Relaxed structures: Ti2VCN2

One point defect at a time was put into Ti2VCN2: N vacancy (next to 3 Ti and 3 V); Ti vacancy (next to 6 N). The perfect cell has 24 atoms. Its lattice was held, and the atoms relaxed.

A neutral N vacancy (next to 3 Ti and 3 V) in Ti2VCN2 (P3m1), 24-atom cell, relaxed in PBEsol:
{"group": "P3m1", "cell": {"a": 5.921, "c": 7.231}, "sites": [["C", "1c", "2/3", "1/3", 0.1598], ["C", "3d", 0.1657, 0.3315, 0.1563], ["N", "1b", "1/3", "2/3", 0.5055], ["N", "3d", 0.3315, 0.1657, 0.5045], ["N", "3d", 0.5001, 0.0002, 0.8349], ["Ti", "1a", 0, 0, 0.3199], ["Ti", "1c", "2/3", "1/3", 0.6772], ["Ti", "3d", 0.0009, 0.5005, 0.3307], ["Ti", "3d", 0.1699, 0.3398, 0.6691], ["V", "1b", "1/3", "2/3", 0.0029], ["V", "3d", 0.3493, 0.1747, 0.0043]]}

A neutral Ti vacancy (next to 6 N) in Ti2VCN2 (P3m1), 24-atom cell, relaxed in PBEsol:
{"group": "P3m1", "cell": {"a": 5.921, "c": 7.231}, "sites": [["C", "1a", 0, 0, 0.1634], ["C", "3d", 0.5009, 0.0018, 0.1583], ["N", "1b", "1/3", "2/3", 0.8352], ["N", "1c", "2/3", "1/3", 0.5048], ["N", "3d", 0.173, 0.3461, 0.4987], ["N", "3d", 0.3389, 0.1694, 0.8375], ["Ti", "1b", "1/3", "2/3", 0.3199], ["Ti", "3d", 0.0009, 0.5005, 0.673], ["Ti", "3d", 0.3273, 0.1636, 0.336], ["V", "1c", "2/3", "1/3", 0.0118], ["V", "3d", 0.1568, 0.3136, 0.9939]]}
